Relaxed structures: Mo4Se7Te

One point defect at a time was put into Mo4Se7Te: Te-on-Se antisite (site 1 of 7); Se vacancy (site 3 of 7); Se vacancy (site 5 of 7). The perfect cell has 36 atoms. Its lattice was held, and the atoms relaxed.

A neutral Te-on-Se antisite (site 1 of 7) in Mo4Se7Te (P3m1), 36-atom cell, relaxed in PBE+D3(BJ) (VASP):
{"group": "P31m", "cell": {"a": 5.724, "c": 25.691}, "sites": [["Mo", "1a", 0, 0, 0.1263], ["Mo", "1a", 0, 0, 0.6223], ["Mo", "2b", "1/3", "2/3", 0.1264], ["Mo", "2b", "1/3", "2/3", 0.6228], ["Mo", "3c", 0, 0.6611, 0.3714], ["Mo", "3c", 0, 0.6666, 0.8819], ["Se", "1a", 0, 0, 0.3081], ["Se", "1a", 0, 0, 0.9461], ["Se", "2b", "1/3", "2/3", 0.306], ["Se", "2b", "1/3", "2/3", 0.4366], ["Se", "2b", "1/3", "2/3", 0.9461], ["Se", "3c", 0, 0.665, 0.5578], ["Se", "3c", 0, 0.6666, 0.0615], ["Se", "3c", 0, 0.6669, 0.1912], ["Se", "3c", 0, 0.6673, 0.6875], ["Te", "1a", 0, 0, 0.4444], ["Te", "1a", 0, 0, 0.8077], ["Te", "2b", "1/3", "2/3", 0.8076]]}

A neutral Se vacancy (site 3 of 7) in Mo4Se7Te (P3m1), 36-atom cell, relaxed in PBE+D3(BJ) (VASP):
{"group": "P31m", "cell": {"a": 5.724, "c": 25.691}, "sites": [["Mo", "1a", 0, 0, 0.1275], ["Mo", "1a", 0, 0, 0.621], ["Mo", "2b", "1/3", "2/3", 0.1276], ["Mo", "2b", "1/3", "2/3", 0.6209], ["Mo", "3c", 0, 0.6667, 0.8816], ["Mo", "3c", 0, 0.6668, 0.3734], ["Se", "1a", 0, 0, 0.4364], ["Se", "1a", 0, 0, 0.9459], ["Se", "2b", "1/3", "2/3", 0.3083], ["Se", "2b", "1/3", "2/3", 0.4383], ["Se", "2b", "1/3", "2/3", 0.9459], ["Se", "3c", 0, 0.6665, 0.6858], ["Se", "3c", 0, 0.6666, 0.0627], ["Se", "3c", 0, 0.667, 0.556], ["Se", "3c", 0, 0.6672, 0.1924], ["Te", "1a", 0, 0, 0.8073], ["Te", "2b", "1/3", "2/3", 0.8073]]}

A neutral Se vacancy (site 5 of 7) in Mo4Se7Te (P3m1), 36-atom cell, spin-polarized, relaxed in PBE+D3(BJ) (VASP):
{"group": "P31m", "cell": {"a": 5.724, "c": 25.691}, "sites": [["Mo", "1a", 0, 0, 0.127], ["Mo", "1a", 0, 0, 0.6204], ["Mo", "2b", "1/3", "2/3", 0.127], ["Mo", "2b", "1/3", "2/3", 0.6205], ["Mo", "3c", 0, 0.6586, 0.8818], ["Mo", "3c", 0, 0.6667, 0.3737], ["Se", "1a", 0, 0, 0.3088], ["Se", "1a", 0, 0, 0.4385], ["Se", "2b", "1/3", "2/3", 0.3088], ["Se", "2b", "1/3", "2/3", 0.4385], ["Se", "2b", "1/3", "2/3", 0.9467], ["Se", "3c", 0, 0.6664, 0.5556], ["Se", "3c", 0, 0.6666, 0.1918], ["Se", "3c", 0, 0.667, 0.0621], ["Se", "3c", 0, 0.6673, 0.6854], ["Te", "1a", 0, 0, 0.811], ["Te", "2b", "1/3", "2/3", 0.8072]]}
